Relaxed structures: HfNb2C3

In HfNb2C3, one Nb atom in 8 was replaced by Ti, Zr or Mo. All runs used one cell of 24 atoms, in which the atoms and the lattice relaxed.

HfNb2C3 (P-3m1), relaxed in HISS:
{"group": "P-3m1", "cell": {"a": 3.184, "c": 7.786}, "sites": [["C", "1b", 0, 0, 0.5], ["C", "2d", "1/3", "2/3", 0.8266], ["Hf", "1a", 0, 0, 0], ["Nb", "2d", "1/3", "2/3", 0.3406]]}

Ti substituting for Nb in HfNb2C3 (P-3m1), 1 in 8, relaxed in r2SCAN:
{"group": "P3m1", "cell": {"a": 6.396, "c": 7.825}, "sites": [["C", "1a", 0, 0, 0.8275], ["C", "1b", "1/3", "2/3", 0.1725], ["C", "1c", "2/3", "1/3", 0.5], ["C", "3d", 0.0005, 0.5003, 0.8278], ["C", "3d", 0.1647, 0.3295, 0.4981], ["C", "3d", 0.332, 0.166, 0.1736], ["Hf", "1c", "2/3", "1/3", 0.999], ["Hf", "3d", 0.1663, 0.3327, 0.0017], ["Nb", "1b", "1/3", "2/3", 0.6629], ["Nb", "3d", 0.3318, 0.1659, 0.6593], ["Nb", "3d", 0.5, 0, 0.3395], ["Ti", "1a", 0, 0, 0.3382]]}

Ti substituting for Nb in HfNb2C3 (P-3m1), 1 in 8, relaxed in PBEsol:
{"group": "P3m1", "cell": {"a": 6.349, "c": 7.774}, "sites": [["C", "1a", 0, 0, 0.8271], ["C", "1b", "1/3", "2/3", 0.1729], ["C", "1c", "2/3", "1/3", 0.5], ["C", "3d", 0.0004, 0.5002, 0.8273], ["C", "3d", 0.1647, 0.3294, 0.498], ["C", "3d", 0.3317, 0.1658, 0.1743], ["Hf", "1c", "2/3", "1/3", 0.9994], ["Hf", "3d", 0.1664, 0.3327, 0.0015], ["Nb", "1b", "1/3", "2/3", 0.6623], ["Nb", "3d", 0.332, 0.166, 0.6598], ["Nb", "3d", 0.5001, 0.0001, 0.3391], ["Ti", "1a", 0, 0, 0.3383]]}

Ti substituting for Nb in HfNb2C3 (P-3m1), 1 in 8, relaxed in r2SCAN+SOC:
{"group": "P3m1", "cell": {"a": 6.394, "c": 7.822}, "sites": [["C", "1a", 0, 0, 0.8277], ["C", "1b", "1/3", "2/3", 0.1723], ["C", "1c", "2/3", "1/3", 0.5], ["C", "3d", 0.0006, 0.5003, 0.828], ["C", "3d", 0.1647, 0.3294, 0.498], ["C", "3d", 0.332, 0.166, 0.1735], ["Hf", "1c", "2/3", "1/3", 0.999], ["Hf", "3d", 0.1663, 0.3327, 0.0017], ["Nb", "1b", "1/3", "2/3", 0.6629], ["Nb", "3d", 0.3318, 0.1659, 0.6593], ["Nb", "3d", 0.5, 0, 0.3395], ["Ti", "1a", 0, 0, 0.3383]]}

Ti substituting for Nb in HfNb2C3 (P-3m1), 1 in 8, relaxed in HSE06:
{"group": "P3m1", "cell": {"a": 6.367, "c": 7.792}, "sites": [["C", "1a", 0, 0, 0.8262], ["C", "1b", "1/3", "2/3", 0.1738], ["C", "1c", "2/3", "1/3", 0.5001], ["C", "3d", 0.0005, 0.5003, 0.8265], ["C", "3d", 0.1646, 0.3292, 0.4979], ["C", "3d", 0.3318, 0.1659, 0.1751], ["Hf", "1c", "2/3", "1/3", 0.999], ["Hf", "3d", 0.1664, 0.3328, 0.0015], ["Nb", "1b", "1/3", "2/3", 0.6624], ["Nb", "3d", 0, 0.5, 0.3401], ["Nb", "3d", 0.3319, 0.166, 0.6588], ["Ti", "1a", 0, 0, 0.3387]]}

Ti substituting for Nb in HfNb2C3 (P-3m1), 1 in 8, relaxed in HISS:
{"group": "P3m1", "cell": {"a": 6.35, "c": 7.772}, "sites": [["C", "1a", 0, 0, 0.8261], ["C", "1b", "1/3", "2/3", 0.1739], ["C", "1c", "2/3", "1/3", 0.5001], ["C", "3d", 0.0006, 0.5003, 0.8263], ["C", "3d", 0.1646, 0.3291, 0.4978], ["C", "3d", 0.3317, 0.1659, 0.1753], ["Hf", "1c", "2/3", "1/3", 0.9989], ["Hf", "3d", 0.1664, 0.3328, 0.0016], ["Nb", "1b", "1/3", "2/3", 0.6628], ["Nb", "3d", 0, 0.5, 0.3399], ["Nb", "3d", 0.3319, 0.166, 0.6589], ["Ti", "1a", 0, 0, 0.3384]]}

Zr substituting for Nb in HfNb2C3 (P-3m1), 1 in 8, relaxed in r2SCAN:
{"group": "P3m1", "cell": {"a": 6.435, "c": 7.876}, "sites": [["C", "1a", 0, 0, 0.8277], ["C", "1b", "1/3", "2/3", 0.1722], ["C", "1c", "2/3", "1/3", 0.5005], ["C", "3d", 0.0001, 0.5001, 0.8279], ["C", "3d", 0.1691, 0.3383, 0.5026], ["C", "3d", 0.3389, 0.1695, 0.1695], ["Hf", "1c", "2/3", "1/3", 0.9971], ["Hf", "3d", 0.1669, 0.3339, 0.9994], ["Nb", "1b", "1/3", "2/3", 0.6637], ["Nb", "3d", 0.3342, 0.1671, 0.6616], ["Nb", "3d", 0.5002, 0.0003, 0.3393], ["Zr", "1a", 0, 0, 0.3377]]}

Zr substituting for Nb in HfNb2C3 (P-3m1), 1 in 8, relaxed in PBEsol:
{"group": "P3m1", "cell": {"a": 6.387, "c": 7.824}, "sites": [["C", "1a", 0, 0, 0.8272], ["C", "1b", "1/3", "2/3", 0.1727], ["C", "1c", "2/3", "1/3", 0.5004], ["C", "3d", 0.0001, 0.5001, 0.8274], ["C", "3d", 0.1691, 0.3383, 0.5027], ["C", "3d", 0.3391, 0.1695, 0.17], ["Hf", "1c", "2/3", "1/3", 0.9969], ["Hf", "3d", 0.1669, 0.3338, 0.9995], ["Nb", "1b", "1/3", "2/3", 0.664], ["Nb", "3d", 0.3341, 0.1671, 0.6618], ["Nb", "3d", 0.5002, 0.0003, 0.3389], ["Zr", "1a", 0, 0, 0.3377]]}

Zr substituting for Nb in HfNb2C3 (P-3m1), 1 in 8, relaxed in r2SCAN+SOC:
{"group": "P3m1", "cell": {"a": 6.434, "c": 7.874}, "sites": [["C", "1a", 0, 0, 0.8279], ["C", "1b", "1/3", "2/3", 0.172], ["C", "1c", "2/3", "1/3", 0.5005], ["C", "3d", 0.0002, 0.5001, 0.8281], ["C", "3d", 0.1691, 0.3382, 0.5026], ["C", "3d", 0.3389, 0.1695, 0.1694], ["Hf", "1c", "2/3", "1/3", 0.9971], ["Hf", "3d", 0.1669, 0.3339, 0.9994], ["Nb", "1b", "1/3", "2/3", 0.6638], ["Nb", "3d", 0.3341, 0.1671, 0.6615], ["Nb", "3d", 0.5001, 0.0003, 0.3393], ["Zr", "1a", 0, 0, 0.3377]]}

Zr substituting for Nb in HfNb2C3 (P-3m1), 1 in 8, relaxed in HSE06:
{"group": "P3m1", "cell": {"a": 6.407, "c": 7.843}, "sites": [["C", "1a", 0, 0, 0.8263], ["C", "1b", "1/3", "2/3", 0.1736], ["C", "1c", "2/3", "1/3", 0.5005], ["C", "3d", 0.0002, 0.5001, 0.8266], ["C", "3d", 0.1691, 0.3383, 0.5026], ["C", "3d", 0.3392, 0.1696, 0.1708], ["Hf", "1c", "2/3", "1/3", 0.9968], ["Hf", "3d", 0.1669, 0.3339, 0.9995], ["Nb", "1b", "1/3", "2/3", 0.6635], ["Nb", "3d", 0.3341, 0.1671, 0.661], ["Nb", "3d", 0.5001, 0.0003, 0.3398], ["Zr", "1a", 0, 0, 0.3382]]}

Zr substituting for Nb in HfNb2C3 (P-3m1), 1 in 8, relaxed in HISS:
{"group": "P3m1", "cell": {"a": 6.39, "c": 7.824}, "sites": [["C", "1a", 0, 0, 0.8262], ["C", "1b", "1/3", "2/3", 0.1738], ["C", "1c", "2/3", "1/3", 0.5005], ["C", "3d", 0.0002, 0.5001, 0.8264], ["C", "3d", 0.1692, 0.3384, 0.5026], ["C", "3d", 0.3393, 0.1697, 0.1709], ["Hf", "1c", "2/3", "1/3", 0.9968], ["Hf", "3d", 0.167, 0.3339, 0.9995], ["Nb", "1b", "1/3", "2/3", 0.6638], ["Nb", "3d", 0.3342, 0.1671, 0.6612], ["Nb", "3d", 0.5002, 0.0003, 0.3396], ["Zr", "1a", 0, 0, 0.338]]}

Mo substituting for Nb in HfNb2C3 (P-3m1), 1 in 8, relaxed in r2SCAN:
{"group": "P3m1", "cell": {"a": 6.407, "c": 7.803}, "sites": [["C", "1a", 0, 0, 0.8281], ["C", "1b", "1/3", "2/3", 0.1719], ["C", "1c", "2/3", "1/3", 0.4991], ["C", "3d", 0.0009, 0.5004, 0.8279], ["C", "3d", 0.1674, 0.3349, 0.4992], ["C", "3d", 0.3339, 0.1669, 0.1727], ["Hf", "1c", "2/3", "1/3", 0.9983], ["Hf", "3d", 0.1661, 0.3323, 0.0021], ["Mo", "1a", 0, 0, 0.3496], ["Nb", "1b", "1/3", "2/3", 0.6593], ["Nb", "3d", 0.3306, 0.1653, 0.6575], ["Nb", "3d", 0.5008, 0.0015, 0.3385]]}

Mo substituting for Nb in HfNb2C3 (P-3m1), 1 in 8, relaxed in PBEsol:
{"group": "P3m1", "cell": {"a": 6.358, "c": 7.756}, "sites": [["C", "1a", 0, 0, 0.8275], ["C", "1b", "1/3", "2/3", 0.1726], ["C", "1c", "2/3", "1/3", 0.4993], ["C", "3d", 0.0005, 0.5003, 0.8274], ["C", "3d", 0.1668, 0.3336, 0.4989], ["C", "3d", 0.3325, 0.1663, 0.1735], ["Hf", "1c", "2/3", "1/3", 0.9998], ["Hf", "3d", 0.1663, 0.3325, 0.0015], ["Mo", "1a", 0, 0, 0.3458], ["Nb", "1b", "1/3", "2/3", 0.6593], ["Nb", "3d", 0.3316, 0.1658, 0.6587], ["Nb", "3d", 0.5005, 0.0011, 0.3385]]}

Mo substituting for Nb in HfNb2C3 (P-3m1), 1 in 8, relaxed in r2SCAN+SOC:
{"group": "P3m1", "cell": {"a": 6.407, "c": 7.799}, "sites": [["C", "1a", 0, 0, 0.8283], ["C", "1b", "1/3", "2/3", 0.1716], ["C", "1c", "2/3", "1/3", 0.4991], ["C", "3d", 0.001, 0.5005, 0.8281], ["C", "3d", 0.1676, 0.3351, 0.4992], ["C", "3d", 0.334, 0.167, 0.1725], ["Hf", "1c", "2/3", "1/3", 0.998], ["Hf", "3d", 0.1661, 0.3322, 0.0021], ["Mo", "1a", 0, 0, 0.3502], ["Nb", "1b", "1/3", "2/3", 0.6594], ["Nb", "3d", 0.3304, 0.1652, 0.6572], ["Nb", "3d", 0.5008, 0.0015, 0.3386]]}

Mo substituting for Nb in HfNb2C3 (P-3m1), 1 in 8, relaxed in HSE06:
{"group": "P3m1", "cell": {"a": 6.383, "c": 7.759}, "sites": [["C", "1a", 0, 0, 0.8269], ["C", "1b", "1/3", "2/3", 0.1728], ["C", "1c", "2/3", "1/3", 0.499], ["C", "3d", 0.0014, 0.5007, 0.8268], ["C", "3d", 0.1681, 0.3362, 0.4993], ["C", "3d", 0.3346, 0.1673, 0.1739], ["Hf", "1c", "2/3", "1/3", 0.9973], ["Hf", "3d", 0.1661, 0.3321, 0.0025], ["Mo", "1a", 0, 0, 0.3526], ["Nb", "1b", "1/3", "2/3", 0.659], ["Nb", "3d", 0.3295, 0.1648, 0.6556], ["Nb", "3d", 0.5007, 0.0015, 0.3394]]}

Mo substituting for Nb in HfNb2C3 (P-3m1), 1 in 8, relaxed in HISS:
{"group": "P3m1", "cell": {"a": 6.37, "c": 7.734}, "sites": [["C", "1a", 0, 0, 0.8268], ["C", "1b", "1/3", "2/3", 0.1727], ["C", "1c", "2/3", "1/3", 0.4989], ["C", "3d", 0.0018, 0.5009, 0.8268], ["C", "3d", 0.1688, 0.3376, 0.4996], ["C", "3d", 0.3354, 0.1677, 0.1738], ["Hf", "1c", "2/3", "1/3", 0.996], ["Hf", "3d", 0.1659, 0.3319, 0.003], ["Mo", "1a", 0, 0, 0.3556], ["Nb", "1b", "1/3", "2/3", 0.6594], ["Nb", "3d", 0.3284, 0.1642, 0.6547], ["Nb", "3d", 0.5008, 0.0017, 0.339]]}
